Relaxed structures from a DFT study of Al on W's site in WO3 (P21/c)

They can include metastable forms and reference structures, such as a clean host or a free molecule. Learned potentials proposed many of the starting structures, and made any amorphous part.

A periodic cell (AlO48W15, charge +2, net moment 1 μB), relaxed in HSE06:
64
Lattice="0 -10.3897 0 10.5708 0 0.0118 5.0934 -5.1948 7.7434" pbc="T T T"
O 3.817 -6.762 0.004
O 9.358 -6.804 0.047
O 9.193 -1.5 0.046
O 4.056 -1.553 0.058
O 1.28 -10.882 0.992
O 10.807 -10.149 1.408
O 2.335 -10.314 1.506
W 6.485 -9.034 1.644
O 7.792 -5.293 1.56
O 5.08 -5.023 1.565
W 6.546 -4.036 1.62
W 1.19 -3.872 1.639
O 7.858 -10.385 1.716
O 5.086 -10.227 1.708
O 10.366 -5.016 1.728
O 2.484 -5.213 1.752
O 5.366 -7.573 2.038
O 7.957 -7.84 2.136
O 2.692 -2.591 2.058
O 10.627 -2.366 2.064
W 4.051 -11.804 2.191
W 9.054 -11.756 2.182
O 2.713 -7.879 2.213
O 10.634 -7.633 2.232
W 3.829 -6.491 2.177
W 9.218 -6.548 2.223
O 7.955 -2.72 2.284
O 5.432 -2.493 2.295
Al 11.853 -8.841 2.4
O 6.542 -4.395 3.714
O 9.223 -11.29 3.85
O 6.451 -9.272 3.793
O 11.755 -4.058 3.796
O 3.857 -11.367 3.869
O 3.932 -6.13 3.874
O 9.099 -6.144 3.912
O 11.756 -9.527 3.982
O 7.656 -12.882 5.444
W 6.613 -3.941 5.379
W 6.425 -8.929 5.5
O 12.96 -7.657 5.548
W 11.71 -3.729 5.502
O 10.256 -13.048 5.573
O 12.979 -12.83 5.593
O 4.949 -7.872 5.592
O 10.288 -7.911 5.631
O 7.648 -7.61 5.598
O 5.088 -13.179 5.671
W 11.918 -9.096 5.704
O 7.825 -10.25 5.943
O 5.262 -10.495 5.978
O 10.534 -5.261 5.979
O 13.13 -5.056 5.962
W 14.554 -11.746 6.083
W 9.085 -11.535 6.07
O 13.193 -10.289 6.12
W 9.242 -6.514 6.066
W 14.397 -6.324 6.082
O 5.274 -5.246 6.089
O 7.84 -5.043 6.112
O 10.516 -10.467 6.178
O 11.669 -13.972 7.678
O 6.365 -8.789 7.672
O 11.72 -8.645 7.71

A periodic cell (AlO48W15, charge +1), relaxed in HSE06:
64
Lattice="0 -10.3897 0 10.5708 0 0.0118 5.0934 -5.1948 7.7434" pbc="T T T"
O 3.852 -6.772 0.006
O 9.32 -6.801 0.044
O 4.001 -1.559 0.035
O 9.222 -1.513 0.021
O 1.296 -10.955 0.864
O 10.761 -10.311 1.504
O 2.374 -10.37 1.566
W 6.497 -9.045 1.635
O 7.874 -5.184 1.619
O 5.157 -5.078 1.6
W 6.557 -3.991 1.624
W 1.207 -3.877 1.625
O 5.125 -10.255 1.697
O 7.925 -10.295 1.695
O 2.55 -5.174 1.705
O 10.456 -5.111 1.701
O 7.887 -7.761 2.137
O 5.31 -7.632 2.071
O 2.636 -2.589 2.114
O 10.566 -2.477 2.109
W 3.956 -11.75 2.193
W 9.129 -11.688 2.179
O 2.62 -7.843 2.192
O 10.579 -7.755 2.212
W 9.248 -6.573 2.216
W 3.808 -6.522 2.172
O 7.901 -2.572 2.216
O 5.325 -2.494 2.212
Al 11.844 -9.003 2.306
O 6.541 -4.297 3.716
O 6.47 -9.308 3.796
O 11.765 -4.114 3.808
O 3.862 -11.346 3.888
O 9.228 -11.266 3.866
O 9.158 -6.157 3.908
O 3.897 -6.137 3.871
O 11.77 -9.487 3.986
W 6.598 -3.915 5.392
O 10.249 -13.058 5.545
O 7.645 -12.856 5.495
W 6.428 -8.934 5.495
W 11.709 -3.738 5.501
O 12.971 -12.828 5.573
O 4.955 -7.877 5.56
O 10.283 -7.919 5.633
O 7.647 -7.61 5.567
O 12.961 -7.639 5.551
O 5.072 -13.161 5.682
W 11.901 -9.068 5.693
O 5.268 -10.492 5.996
O 7.842 -10.237 5.971
O 10.539 -5.267 6.007
O 5.276 -5.241 6.041
O 13.134 -5.045 5.989
W 14.526 -11.717 6.082
W 9.094 -11.534 6.071
O 13.194 -10.278 6.115
W 9.227 -6.503 6.057
W 14.399 -6.323 6.066
O 7.855 -5.039 6.052
O 10.533 -10.478 6.163
O 11.652 -13.945 7.67
O 6.362 -8.764 7.662
O 11.709 -8.651 7.694

A periodic cell (AlO48W15, net moment 1 μB), relaxed in HSE06:
64
Lattice="0 -10.3897 0 10.5708 0 0.0118 5.0934 -5.1948 7.7434" pbc="T T T"
O 9.145 -1.617 0.041
O 1.217 -9.025 0.131
O 3.866 -6.832 0.053
O 9.208 -6.714 0.079
O 3.907 -1.534 0.057
O 10.918 -9.79 0.784
O 5.031 -5.086 1.557
W 6.442 -3.995 1.617
O 8.081 -10.379 1.744
O 5.306 -10.328 1.728
W 6.612 -9.096 1.69
O 10.358 -4.952 1.739
W 1.284 -3.906 1.669
O 2.458 -5.285 1.77
O 7.725 -5.277 1.802
O 2.629 -10.419 1.931
O 5.404 -2.492 2.048
O 10.72 -2.242 2.017
Al 1.419 -9.015 2.12
O 5.401 -7.669 2.095
W 9.081 -11.867 2.237
W 3.868 -11.673 2.229
O 8 -7.852 2.224
O 10.678 -7.622 2.185
W 3.911 -6.566 2.213
W 9.275 -6.534 2.245
O 2.715 -2.704 2.199
O 2.73 -7.862 2.287
O 7.971 -2.793 2.297
O 11.593 -9.459 3.847
O 6.513 -9.39 3.844
O 6.341 -4.217 3.819
O 11.702 -4.118 3.836
O 9.197 -11.463 3.936
O 3.979 -6.173 3.908
O 4.021 -11.484 3.959
O 9.226 -6.175 3.959
W 6.464 -9.012 5.545
O 12.898 -7.701 5.49
W 6.408 -3.884 5.511
W 11.737 -3.81 5.548
O 7.57 -12.906 5.613
O 12.917 -12.863 5.587
W 11.709 -9.045 5.566
O 4.925 -8.015 5.607
O 7.628 -7.655 5.572
O 4.921 -13.229 5.745
O 10.211 -13.199 5.677
O 10.217 -7.988 5.675
O 13.163 -10.303 5.941
O 7.875 -10.301 6.003
O 7.86 -5.082 6.001
O 13.16 -5.119 5.958
W 9.093 -11.65 6.103
W 14.427 -11.62 6.109
O 5.301 -10.561 6.079
O 10.543 -10.586 6.109
W 14.382 -6.462 6.079
W 9.127 -6.41 6.097
O 5.279 -5.424 6.055
O 10.579 -5.355 6.094
O 11.789 -14.011 7.723
O 6.452 -8.801 7.698
O 11.768 -8.824 7.659

A periodic cell (AlO48W15, charge -1), relaxed in HSE06:
64
Lattice="0 -10.3897 0 10.5708 0 0.0118 5.0934 -5.1948 7.7434" pbc="T T T"
O 3.909 -1.572 0.025
O 9.209 -6.738 0.076
O 1.909 -8.27 0.62
W 6.524 -9.207 1.644
W 1.239 -4.014 1.64
W 6.637 -3.8 1.641
O 7.753 -10.538 1.689
O 5.085 -10.303 1.737
O 10.383 -10.237 1.664
O 2.419 -5.373 1.661
O 5.046 -5.068 1.731
O 2.696 -7.932 1.8
O 7.669 -5.303 1.756
O 10.321 -5.064 1.759
O 2.449 -10.582 1.916
Al 11.782 -9.167 2.033
W 9.353 -11.615 2.146
O 7.919 -7.931 2.143
O 5.353 -7.708 2.139
W 4.009 -6.482 2.11
O 2.695 -2.82 2.145
O 8.015 -2.693 2.066
O 5.348 -2.501 2.054
W 3.774 -11.726 2.221
W 9.175 -6.6 2.246
O 10.673 -2.474 2.151
O 10.554 -7.686 2.296
O 6.497 -9.417 3.835
O 11.789 -4.225 3.842
O 6.443 -4.143 3.801
O 9.207 -11.362 3.874
O 11.798 -9.339 3.86
O 3.818 -6.299 3.851
O 3.934 -11.547 3.965
O 9.054 -6.183 3.96
O 10.248 -13.176 5.543
O 7.659 -12.842 5.533
W 6.441 -9.034 5.53
O 4.933 -7.999 5.547
W 6.509 -3.821 5.478
W 11.741 -3.835 5.536
O 12.941 -12.881 5.607
W 11.741 -8.98 5.569
O 10.213 -7.972 5.603
O 7.598 -7.652 5.595
O 12.914 -7.637 5.606
O 5.026 -13.224 5.83
W 9.158 -11.598 6.016
O 5.321 -10.588 6.029
O 10.632 -10.567 5.981
O 7.93 -10.262 5.991
O 13.22 -10.265 5.995
W 14.444 -6.414 6.04
O 5.34 -5.359 6.019
O 10.564 -5.375 6.026
O 13.205 -5.087 5.997
W 14.407 -11.622 6.108
W 9.096 -6.422 6.069
O 7.865 -5.03 6.089
O 11.692 -8.813 7.64
O 11.648 -14.046 7.674
O 9.151 -11.937 7.718
O 6.35 -8.841 7.674
O 14.388 -6.782 7.738

A periodic cell (AlO48W15, charge -2, net moment 1 μB), relaxed in HSE06:
64
Lattice="0 -10.3897 0 10.5708 0 0.0118 5.0934 -5.1948 7.7434" pbc="T T T"
O 3.922 -1.571 0.041
O 9.311 -1.59 0.012
O 9.207 -6.74 0.095
O 1.905 -8.237 0.627
O 2.412 -5.377 1.641
W 1.24 -4.008 1.643
O 7.752 -10.536 1.674
O 5.079 -10.297 1.743
O 10.382 -10.212 1.658
W 6.523 -9.197 1.651
O 5.045 -5.053 1.72
W 6.644 -3.781 1.654
O 2.695 -7.931 1.812
O 7.664 -5.303 1.751
O 10.31 -5.049 1.765
O 2.438 -10.572 1.897
Al 11.777 -9.137 2.038
W 9.359 -11.595 2.139
O 7.921 -7.931 2.139
O 5.353 -7.7 2.145
W 4.011 -6.466 2.103
O 2.698 -2.82 2.127
O 8.027 -2.688 2.08
O 5.351 -2.495 2.068
W 3.766 -11.709 2.21
W 9.164 -6.58 2.248
O 10.68 -2.458 2.159
O 10.551 -7.665 2.307
O 6.503 -9.426 3.818
O 11.805 -9.331 3.848
O 3.805 -6.289 3.837
O 6.449 -4.161 3.793
O 11.797 -4.233 3.823
O 9.199 -11.342 3.861
O 3.908 -11.543 3.951
O 9.029 -6.174 3.954
O 10.322 -13.104 5.534
O 7.696 -12.871 5.537
W 6.44 -9.13 5.531
O 5.008 -7.928 5.542
W 6.509 -3.886 5.484
W 11.732 -3.935 5.536
O 12.976 -12.907 5.634
W 11.761 -9.055 5.576
O 10.286 -7.906 5.619
O 7.639 -7.682 5.616
O 12.962 -7.662 5.623
O 5.089 -13.156 5.856
W 9.142 -11.671 6.01
O 5.258 -10.539 5.991
O 10.575 -10.503 5.974
O 7.904 -10.279 5.988
O 13.192 -10.279 6.007
W 14.428 -6.483 6.041
O 5.299 -5.313 6
O 10.521 -5.324 5.987
O 13.191 -5.095 5.994
W 14.363 -11.711 6.112
W 9.06 -6.509 6.066
O 7.853 -5.04 6.1
O 11.637 -14.043 7.684
O 9.156 -11.95 7.723
O 6.337 -8.839 7.681
O 11.699 -8.791 7.657

A periodic cell (AlO48W15, charge -3), relaxed in HSE06:
64
Lattice="0 -10.3897 0 10.5708 0 0.0118 5.0934 -5.1948 7.7434" pbc="T T T"
O 4.047 -6.73 0.021
O 9.181 -6.736 0.02
O 6.581 -3.706 0.033
O 3.915 -1.572 0.016
O 9.308 -1.569 0.027
W 1.269 -3.968 1.649
O 7.769 -10.488 1.702
O 5.104 -10.237 1.693
W 6.55 -9.165 1.651
Al 1.278 -9.12 1.672
O 2.478 -5.319 1.684
O 10.389 -5.063 1.694
O 2.492 -10.526 1.77
O 10.401 -10.289 1.777
O 5.093 -5.061 1.847
W 6.55 -3.904 1.787
O 7.783 -5.293 1.857
O 2.715 -7.918 2.02
O 10.647 -7.679 2.026
O 8.011 -2.657 2.122
O 5.349 -2.418 2.1
W 3.802 -11.683 2.187
W 9.315 -11.664 2.193
O 7.981 -7.921 2.171
O 5.402 -7.659 2.172
W 3.902 -6.609 2.188
W 9.243 -6.603 2.194
O 2.708 -2.768 2.185
O 10.693 -2.499 2.186
O 6.5 -9.412 3.841
O 11.795 -9.279 3.848
O 3.885 -11.383 3.922
O 9.184 -11.386 3.929
O 3.784 -6.299 3.916
O 9.288 -6.286 3.924
O 11.781 -4.236 3.853
O 6.51 -4.06 3.944
W 6.46 -9.002 5.536
O 7.597 -7.619 5.548
W 11.741 -3.815 5.545
O 4.867 -13.172 5.618
O 10.207 -13.216 5.587
O 12.869 -12.811 5.559
O 7.621 -12.748 5.644
W 11.733 -9.017 5.553
O 4.92 -8.03 5.578
W 6.443 -14.148 5.74
O 10.191 -8.036 5.658
O 12.87 -7.618 5.684
O 5.322 -5.436 5.933
O 7.991 -5.054 5.933
W 9.127 -11.604 6.049
O 5.348 -10.585 6.05
O 10.649 -10.61 5.98
O 7.962 -10.2 6.03
O 13.224 -10.228 5.981
O 13.233 -5.024 6.032
W 14.423 -11.603 6.055
W 9.148 -6.41 6.056
W 14.409 -6.419 6.058
O 10.653 -5.405 6.068
O 6.413 -14.113 7.583
O 11.69 -13.977 7.685
O 6.407 -8.783 7.682

A periodic cell (AlO48W15, charge -2, net moment 1 μB), relaxed in HSE06:
64
Lattice="0 -10.3897 0 10.5708 0 0.0118 5.0934 -5.1948 7.7434" pbc="T T T"
O 4.129 -6.686 0.026
O 9.174 -6.736 0.014
O 3.897 -1.552 0.011
O 9.342 -1.534 0.029
W 1.273 -3.991 1.647
O 7.766 -10.517 1.69
O 5.106 -10.252 1.706
W 6.561 -9.182 1.652
O 2.467 -5.324 1.693
O 10.36 -5.046 1.704
W 6.567 -3.87 1.674
O 2.491 -10.519 1.84
O 10.398 -10.268 1.847
O 7.739 -5.313 1.807
Al 1.292 -9.083 1.866
O 5.083 -5.057 1.857
O 2.735 -7.885 1.97
O 7.997 -2.697 2.005
O 5.357 -2.449 2.043
O 10.636 -7.646 2.074
W 3.795 -11.685 2.186
W 9.33 -11.661 2.187
O 7.984 -7.941 2.166
O 5.415 -7.673 2.195
W 3.957 -6.589 2.193
W 9.218 -6.587 2.195
O 2.699 -2.765 2.174
O 10.678 -2.492 2.195
O 11.838 -9.217 3.83
O 9.083 -11.48 3.924
O 3.925 -11.439 3.927
O 6.504 -9.423 3.852
O 3.814 -6.3 3.934
O 9.227 -6.252 3.925
O 11.776 -4.231 3.857
O 6.544 -4.028 3.877
W 6.464 -9.008 5.543
W 11.732 -8.982 5.544
W 11.734 -3.814 5.547
O 4.89 -13.198 5.63
O 10.186 -13.226 5.585
O 12.865 -12.815 5.564
O 4.934 -8.008 5.591
O 10.195 -8.013 5.625
O 7.606 -7.631 5.556
W 6.427 -3.789 5.594
O 12.885 -7.6 5.713
O 7.575 -12.808 5.815
O 10.647 -10.606 5.873
O 13.227 -10.221 5.948
O 7.96 -5.039 5.939
O 7.957 -10.23 6.027
O 5.359 -5.384 5.985
O 13.246 -5.023 6.027
W 9.152 -11.603 6.053
W 14.41 -11.59 6.054
O 5.341 -10.591 6.051
W 9.13 -6.395 6.053
W 14.418 -6.41 6.06
O 10.644 -5.406 6.061
O 6.364 -14.154 7.727
O 11.681 -13.99 7.686
O 11.632 -8.935 7.669
O 6.405 -8.8 7.683

A periodic cell (AlO48W15, charge +3), relaxed in HSE06:
64
Lattice="0 -10.3897 0 10.5708 0 0.0118 5.0934 -5.1948 7.7434" pbc="T T T"
O 9.422 -6.784 0.065
O 4.109 -1.543 0.066
O 9.208 -1.475 0.057
O 1.119 -10.89 1.081
O 10.754 -10.036 1.379
O 7.738 -5.374 1.519
O 2.197 -10.461 1.579
W 6.432 -8.992 1.649
O 5.023 -4.989 1.565
W 6.539 -4.076 1.619
W 1.188 -3.855 1.638
O 7.762 -10.488 1.738
O 5.031 -10.195 1.718
O 2.414 -5.274 1.758
O 10.308 -4.905 1.756
O 5.4 -7.52 1.986
O 2.786 -2.658 2.015
O 10.797 -2.175 2.016
W 8.979 -11.757 2.147
O 8.026 -7.919 2.102
W 3.791 -6.477 2.145
W 4.131 -11.852 2.184
O 2.79 -7.966 2.15
W 9.193 -6.544 2.221
O 10.695 -7.508 2.284
O 8.078 -2.852 2.269
O 5.56 -2.469 2.333
Al 11.86 -8.745 2.475
O 6.56 -4.451 3.705
O 3.868 -11.412 3.849
O 9.23 -11.317 3.811
O 6.437 -9.226 3.767
O 3.899 -6.162 3.846
O 11.753 -3.984 3.77
O 9.02 -6.135 3.901
O 11.731 -9.557 3.976
O 7.73 -12.932 5.381
W 6.637 -3.955 5.365
W 6.421 -8.921 5.484
W 11.719 -3.723 5.494
O 10.32 -12.983 5.592
O 13.047 -12.882 5.623
O 10.323 -7.858 5.616
O 4.968 -7.837 5.596
O 12.988 -7.713 5.554
O 7.672 -7.633 5.619
O 5.164 -13.142 5.689
W 11.918 -9.13 5.714
O 7.771 -10.292 5.888
O 10.473 -5.201 5.931
O 13.066 -5.116 5.927
W 9.068 -11.534 6.047
O 5.22 -10.448 5.951
W 4.01 -11.76 6.082
O 13.152 -10.346 6.124
W 9.246 -6.511 6.066
W 14.385 -6.33 6.072
O 5.213 -5.208 6.054
O 10.459 -10.409 6.174
O 7.775 -5.069 6.188
O 11.677 -14.009 7.679
O 8.883 -11.941 7.728
O 6.373 -8.801 7.669
O 11.718 -8.662 7.717

A periodic cell (AlO48W15, charge +2, net moment 1 μB), relaxed in DD-RSH-CAM:
64
Lattice="0 -10.3897 0 10.5708 0 0.0118 5.0934 -5.1948 7.7434" pbc="T T T"
O 9.4 -6.734 0.046
O 9.182 -1.405 0.038
O 4.086 -1.493 0.052
O 1.329 -10.874 1.046
O 10.84 -10.153 1.43
O 2.35 -10.312 1.573
W 6.482 -9.046 1.649
O 7.849 -5.239 1.588
O 5.137 -5.085 1.608
W 6.549 -4.053 1.625
W 1.192 -3.877 1.647
O 5.126 -10.276 1.771
O 7.893 -10.343 1.782
O 2.531 -5.169 1.811
O 10.417 -5.048 1.806
O 5.303 -7.635 1.968
O 2.676 -2.563 1.994
O 10.603 -2.384 1.985
O 2.643 -7.836 2.134
O 7.904 -7.785 2.068
W 4.06 -11.831 2.183
W 9.056 -11.754 2.165
O 10.566 -7.661 2.245
W 3.807 -6.508 2.161
W 9.196 -6.548 2.234
O 7.925 -2.673 2.229
O 5.401 -2.55 2.269
Al 11.82 -8.822 2.391
O 6.57 -4.357 3.717
O 9.255 -11.36 3.833
O 6.441 -9.171 3.804
O 11.755 -3.951 3.804
O 3.846 -11.448 3.856
O 3.928 -6.229 3.857
O 9.051 -6.188 3.917
O 11.769 -9.451 3.987
W 6.626 -3.942 5.381
O 7.716 -12.933 5.463
W 6.428 -8.919 5.512
W 11.716 -3.721 5.512
O 10.317 -12.994 5.637
O 13.009 -7.715 5.621
O 5.15 -13.132 5.711
O 13.032 -12.889 5.666
W 11.926 -9.112 5.713
O 10.335 -7.851 5.656
O 4.997 -7.827 5.659
O 7.688 -7.659 5.671
O 5.205 -10.452 5.913
O 7.773 -10.306 5.862
O 10.476 -5.209 5.918
O 13.081 -5.114 5.881
O 5.219 -5.201 6.025
W 4 -11.752 6.075
W 9.075 -11.524 6.051
O 10.459 -10.41 6.121
O 13.139 -10.35 6.088
W 9.252 -6.51 6.066
W 14.388 -6.315 6.073
O 7.782 -5.089 6.106
O 11.668 -14.071 7.688
O 8.894 -11.881 7.727
O 6.365 -8.889 7.682
O 11.692 -8.708 7.713

A periodic cell (AlO48W15, charge +1), relaxed in DD-RSH-CAM:
64
Lattice="0 -10.3897 0 10.5708 0 0.0118 5.0934 -5.1948 7.7434" pbc="T T T"
O 9.348 -6.717 0.038
O 4.012 -1.472 0.03
O 9.207 -1.415 0.013
O 1.31 -10.942 0.922
O 10.767 -10.325 1.545
O 2.364 -10.359 1.631
W 6.498 -9.06 1.643
O 5.199 -5.113 1.649
W 6.56 -4.01 1.634
W 1.212 -3.89 1.636
O 7.906 -5.154 1.67
O 5.152 -10.28 1.757
O 7.94 -10.27 1.774
O 2.587 -5.141 1.778
O 10.495 -5.137 1.772
O 5.271 -7.668 1.994
O 2.624 -2.566 2.05
O 10.546 -2.495 2.025
O 2.58 -7.81 2.127
O 7.858 -7.725 2.062
W 3.96 -11.771 2.179
W 9.129 -11.697 2.164
O 10.538 -7.774 2.179
W 9.238 -6.583 2.213
W 3.797 -6.538 2.161
O 5.304 -2.525 2.16
O 7.887 -2.544 2.158
Al 11.826 -8.984 2.3
O 6.541 -4.226 3.718
O 6.453 -9.201 3.805
O 11.753 -4.006 3.814
O 3.861 -11.43 3.873
O 9.252 -11.354 3.851
O 3.905 -6.237 3.861
O 9.137 -6.232 3.904
O 11.761 -9.391 3.987
W 6.606 -3.918 5.395
O 7.693 -12.908 5.538
W 6.434 -8.924 5.508
W 11.715 -3.73 5.513
O 10.301 -13.012 5.619
O 13.016 -12.879 5.641
O 5.004 -7.831 5.637
O 7.69 -7.659 5.638
O 13.011 -7.694 5.623
O 5.122 -13.121 5.735
W 11.915 -9.084 5.7
O 10.329 -7.866 5.686
O 5.213 -10.45 5.932
O 7.791 -10.295 5.887
O 10.489 -5.22 5.944
O 13.092 -5.097 5.903
O 5.23 -5.197 5.994
O 7.804 -5.092 6.004
W 14.545 -11.723 6.078
W 9.087 -11.525 6.058
O 10.478 -10.425 6.104
O 13.143 -10.336 6.059
W 9.242 -6.501 6.055
W 14.394 -6.315 6.057
O 11.664 -14.049 7.68
O 8.932 -11.879 7.739
O 6.374 -8.867 7.674
O 11.705 -8.735 7.698

A periodic cell (AlO48W15, net moment 1 μB), relaxed in DD-RSH-CAM:
64
Lattice="0 -10.3897 0 10.5708 0 0.0118 5.0934 -5.1948 7.7434" pbc="T T T"
O 3.865 -6.752 0.044
O 3.918 -1.451 0.05
O 9.129 -1.55 0.035
O 1.252 -9.085 0.135
O 9.21 -6.637 0.073
O 10.993 -9.837 0.803
O 5.084 -5.14 1.604
W 6.448 -4.003 1.619
W 6.614 -9.108 1.697
W 1.288 -3.911 1.676
O 5.353 -10.371 1.787
O 8.117 -10.337 1.798
O 2.505 -5.229 1.833
O 10.402 -4.99 1.793
O 7.766 -5.225 1.866
O 2.682 -10.37 1.988
O 5.35 -7.72 2.044
O 5.354 -2.542 1.988
O 10.673 -2.278 1.974
Al 1.427 -9.005 2.121
O 10.631 -7.659 2.142
O 2.671 -2.647 2.141
W 9.07 -11.863 2.232
W 3.87 -11.67 2.232
O 2.679 -7.809 2.213
O 7.957 -7.807 2.158
W 3.91 -6.573 2.209
W 9.272 -6.543 2.241
O 7.911 -2.733 2.245
O 11.598 -9.394 3.846
O 6.324 -4.146 3.832
O 11.698 -4.036 3.845
O 9.201 -11.529 3.929
O 6.503 -9.304 3.854
O 3.991 -6.256 3.902
O 9.222 -6.254 3.95
O 4.023 -11.561 3.954
O 12.944 -7.754 5.537
W 6.412 -3.88 5.52
W 6.467 -9.008 5.552
W 11.715 -9.046 5.566
O 7.679 -7.712 5.64
W 11.741 -3.808 5.555
O 10.262 -13.153 5.728
O 7.623 -12.962 5.658
O 12.964 -12.918 5.65
O 4.976 -7.964 5.67
O 10.27 -7.946 5.717
O 4.976 -13.179 5.801
O 7.821 -10.357 5.945
O 13.116 -10.359 5.889
O 13.108 -5.172 5.896
O 7.81 -5.144 5.937
O 5.247 -10.515 6.028
O 5.218 -5.365 6.032
O 10.527 -5.31 6.034
W 9.084 -11.646 6.095
W 14.423 -11.616 6.107
O 10.49 -10.539 6.058
W 14.374 -6.455 6.079
W 9.124 -6.407 6.092
O 11.781 -14.097 7.732
O 6.449 -8.878 7.71
O 11.773 -8.904 7.659

A periodic cell (AlO48W15, charge -1), relaxed in DD-RSH-CAM:
64
Lattice="0 -10.3897 0 10.5708 0 0.0118 5.0934 -5.1948 7.7434" pbc="T T T"
O 3.912 -1.487 0.016
O 9.216 -6.67 0.062
O 1.925 -8.308 0.644
W 6.526 -9.21 1.648
W 1.24 -4.021 1.643
W 6.64 -3.801 1.637
O 7.809 -10.476 1.746
O 10.444 -10.286 1.729
O 2.464 -5.321 1.725
O 5.147 -10.359 1.788
O 2.654 -7.877 1.798
O 7.714 -5.252 1.814
O 5.096 -5.123 1.777
O 10.367 -5.111 1.802
O 2.51 -10.523 1.984
O 5.295 -2.559 1.988
O 7.961 -2.635 2.004
W 9.356 -11.617 2.148
Al 11.793 -9.161 2.059
O 7.878 -7.879 2.081
O 5.31 -7.757 2.079
W 4.011 -6.493 2.116
O 2.642 -2.758 2.084
O 10.613 -2.526 2.094
W 3.777 -11.725 2.222
O 10.51 -7.725 2.246
W 9.173 -6.607 2.238
O 6.495 -9.335 3.841
O 3.826 -6.37 3.849
O 6.431 -4.062 3.792
O 11.78 -4.144 3.847
O 9.212 -11.44 3.869
O 11.788 -9.261 3.869
O 9.056 -6.26 3.949
O 3.947 -11.634 3.957
W 6.443 -9.032 5.534
W 6.506 -3.811 5.468
W 11.744 -3.832 5.54
O 10.296 -13.133 5.601
O 7.706 -12.893 5.569
W 11.743 -8.978 5.579
O 4.982 -7.952 5.598
O 12.985 -12.934 5.664
O 10.262 -7.925 5.658
O 7.644 -7.703 5.653
O 12.961 -7.696 5.67
O 5.072 -13.181 5.87
O 10.574 -10.523 5.937
O 7.88 -10.315 5.936
O 13.171 -10.324 5.935
O 13.152 -5.145 5.936
W 9.149 -11.597 6.017
O 5.268 -10.546 5.972
W 14.441 -6.408 6.036
O 5.286 -5.311 5.964
O 10.509 -5.328 5.969
O 7.81 -5.08 6.025
W 14.402 -11.622 6.097
W 9.09 -6.416 6.063
O 11.693 -8.902 7.639
O 11.648 -14.131 7.679
O 9.128 -11.876 7.714
O 6.349 -8.921 7.678
O 14.395 -6.697 7.731

A periodic cell (AlO48W15, charge -2, net moment 1 μB), relaxed in DD-RSH-CAM:
64
Lattice="0 -10.3897 0 10.5708 0 0.0118 5.0934 -5.1948 7.7434" pbc="T T T"
O 3.925 -1.478 0.031
O 9.217 -6.664 0.076
O 1.924 -8.264 0.654
W 1.238 -4.015 1.647
W 6.643 -3.781 1.649
O 7.808 -10.479 1.736
O 10.448 -10.26 1.728
W 6.527 -9.203 1.655
O 2.456 -5.326 1.712
O 5.142 -10.355 1.799
O 2.655 -7.881 1.829
O 7.709 -5.255 1.811
O 5.091 -5.111 1.77
O 10.355 -5.094 1.813
O 2.498 -10.511 1.969
O 5.298 -2.553 1.998
O 7.973 -2.633 2.013
W 9.366 -11.596 2.141
Al 11.789 -9.124 2.069
O 7.88 -7.882 2.07
O 5.313 -7.749 2.082
W 4.013 -6.479 2.111
O 2.643 -2.756 2.057
O 10.62 -2.507 2.098
W 3.768 -11.709 2.206
W 9.163 -6.591 2.236
O 10.509 -7.707 2.253
O 6.501 -9.338 3.824
O 3.824 -6.36 3.836
O 6.439 -4.081 3.782
O 11.787 -4.143 3.827
O 3.919 -11.638 3.938
O 9.207 -11.423 3.857
O 11.791 -9.249 3.862
O 9.031 -6.258 3.942
W 6.439 -9.132 5.535
W 6.504 -3.877 5.469
W 11.727 -3.938 5.539
O 10.374 -13.052 5.604
O 7.744 -12.924 5.574
W 11.762 -9.056 5.59
O 5.065 -7.872 5.601
O 13.024 -12.966 5.693
O 10.34 -7.85 5.681
O 7.69 -7.736 5.678
O 13.017 -7.726 5.688
O 5.14 -13.103 5.891
O 5.198 -10.488 5.921
O 10.51 -10.45 5.932
O 7.848 -10.337 5.932
O 13.136 -10.345 5.937
O 5.241 -5.252 5.942
O 10.462 -5.269 5.92
O 13.134 -5.155 5.927
W 9.138 -11.673 6.014
W 14.429 -6.48 6.037
O 7.794 -5.09 6.029
W 14.361 -11.718 6.101
W 9.058 -6.511 6.06
O 11.632 -14.136 7.689
O 9.126 -11.89 7.722
O 6.333 -8.929 7.685
O 11.702 -8.886 7.656
O 14.411 -6.691 7.748

A periodic cell (AlO48W15, charge -3), relaxed in DD-RSH-CAM:
64
Lattice="0 -10.3897 0 10.5708 0 0.0118 5.0934 -5.1948 7.7434" pbc="T T T"
O 4.049 -6.652 0.016
O 9.184 -6.659 0.016
O 3.917 -1.492 0.009
O 9.312 -1.487 0.019
O 6.584 -3.775 0.051
O 5.16 -10.284 1.739
W 6.555 -9.167 1.654
Al 1.281 -9.124 1.666
O 2.524 -5.264 1.747
O 10.445 -5.115 1.739
W 1.27 -3.971 1.651
O 2.545 -10.47 1.819
O 7.817 -10.431 1.763
O 10.447 -10.333 1.831
W 6.554 -3.91 1.794
O 7.831 -5.239 1.913
O 5.143 -5.103 1.899
O 2.674 -7.867 1.966
O 10.592 -7.726 1.983
O 7.929 -7.86 2.114
O 5.35 -7.704 2.112
O 2.654 -2.706 2.126
O 7.967 -2.608 2.071
O 5.302 -2.464 2.058
O 10.637 -2.546 2.125
W 3.807 -11.681 2.186
W 9.313 -11.667 2.192
W 3.894 -6.613 2.184
W 9.243 -6.609 2.189
O 6.491 -9.336 3.844
O 3.89 -11.455 3.916
O 9.187 -11.46 3.922
O 11.786 -9.206 3.86
O 3.782 -6.379 3.908
O 9.293 -6.365 3.915
O 11.772 -4.158 3.854
O 6.502 -3.997 3.956
W 6.462 -9 5.538
W 11.744 -3.812 5.547
O 10.253 -13.174 5.635
O 12.913 -12.859 5.613
W 11.736 -9.013 5.557
O 4.964 -7.988 5.626
O 7.639 -7.668 5.603
W 6.449 -14.153 5.747
O 4.913 -13.132 5.679
O 7.671 -12.805 5.7
O 10.237 -7.996 5.715
O 12.918 -7.672 5.74
O 10.602 -10.566 5.936
O 13.178 -10.28 5.923
O 5.27 -5.392 5.883
O 7.947 -5.107 5.873
W 9.126 -11.6 6.048
O 5.301 -10.544 6.001
O 7.916 -10.252 5.973
O 10.607 -5.364 6.015
O 13.184 -5.077 5.975
W 14.418 -11.598 6.054
W 9.142 -6.406 6.051
W 14.405 -6.415 6.053
O 6.422 -14.181 7.58
O 11.692 -14.054 7.688
O 6.407 -8.86 7.685
